Relaxed structures: PdSi

In PdSi, one Pd atom in 16 was replaced by Ag or Au. All runs used one cell of 32 atoms, in which the atoms and the lattice relaxed.

Ag substituting for Pd in PdSi (Pnma), 1 in 16, relaxed in PBEsol (VASP):
32
Lattice="-5.5868 0 -6.1168 5.5968 0 -6.1259 5.5918 -6.8488 -0.0046" pbc="T T T"
Pd -0.027 -0.886 -11.097
Pd 2.774 -4.267 -10.323
Si 6.518 -5.993 -9.693
Si 1.008 -2.556 -9.624
Si 4.609 -4.285 -8.738
Si -0.983 -0.852 -8.733
Ag 8.435 -5.993 -8.067
Pd 2.824 -5.993 -8.015
Pd 2.836 -2.535 -8.022
Pd 5.639 -5.993 -7.298
Pd 5.627 -2.595 -7.278
Pd 0.035 -2.541 -7.273
Si 1.806 -4.27 -6.583
Si -3.786 -0.867 -6.578
Si 7.398 -4.255 -6.52
Si 1.807 -0.881 -6.515
Si 3.793 -5.993 -5.693
Si -1.815 -2.554 -5.674
Si 3.777 -2.582 -5.678
Si 9.399 -5.993 -5.632
Pd -0.032 -4.251 -4.976
Pd 5.56 -4.285 -4.959
Pd -0.032 -0.852 -4.954
Pd 2.77 -4.307 -4.236
Pd 2.769 -0.87 -4.201
Pd -2.821 -0.83 -4.231
Si 6.581 -5.993 -3.501
Si 1.003 -2.581 -3.503
Si 4.658 -4.227 -2.64
Si -0.933 -0.91 -2.636
Pd 2.831 -2.602 -1.901
Pd 5.599 -5.993 -1.181

Au substituting for Pd in PdSi (Pnma), 1 in 16, relaxed in PBEsol (VASP):
32
Lattice="-5.5827 0 -6.0869 5.5908 0 -6.0944 5.5867 -6.8997 -0.0037" pbc="T T T"
Pd -0.016 -0.892 -11.035
Pd 2.773 -4.319 -10.295
Si 6.528 -6.037 -9.632
Si 1.004 -2.592 -9.586
Si 4.609 -4.32 -8.689
Si -0.978 -0.855 -8.685
Pd 2.822 -6.037 -7.988
Au 8.406 -6.037 -7.985
Pd 2.832 -2.608 -7.986
Pd 5.606 -6.037 -7.248
Pd 0.033 -2.57 -7.243
Pd 5.619 -2.604 -7.247
Si 1.809 -4.319 -6.548
Si 7.385 -4.258 -6.516
Si -3.778 -0.856 -6.545
Si 1.798 -0.916 -6.512
Si 3.774 -6.037 -5.649
Si 9.42 -6.037 -5.588
Si -1.81 -2.584 -5.641
Si 3.777 -2.591 -5.645
Pd -0.02 -4.283 -4.944
Pd 5.549 -4.316 -4.937
Pd -0.037 -0.858 -4.933
Pd 2.769 -4.31 -4.205
Pd -2.817 -0.865 -4.201
Pd 2.769 -0.856 -4.205
Si 6.565 -6.037 -3.497
Si 1 -2.583 -3.495
Si 4.636 -4.272 -2.613
Si -0.951 -0.903 -2.61
Pd 2.828 -2.567 -1.896
Pd 5.615 -6.037 -1.161
